Relaxed structures: BaTe

In BaTe, a fraction x of the Te atoms was replaced by S. Every composition used one cell of 8 atoms with 4 of these sites, and the atoms and the lattice relaxed.

Ba4Te3S (Pm-3m), relaxed in r2SCAN (VASP):
{"group": "Pm-3m", "cell": {"a": 6.928}, "sites": [["Ba", "1a", 0, 0, 0], ["Ba", "3c", 0, 0.5, 0.5], ["S", "1b", 0.5, 0.5, 0.5], ["Te", "3d", 0, 0, 0.5]]}

Ba4TeS3 (Pm-3m), relaxed in r2SCAN (VASP):
{"group": "Pm-3m", "cell": {"a": 6.611}, "sites": [["Ba", "1b", 0.5, 0.5, 0.5], ["Ba", "3d", 0, 0, 0.5], ["S", "3c", 0, 0.5, 0.5], ["Te", "1a", 0, 0, 0]]}
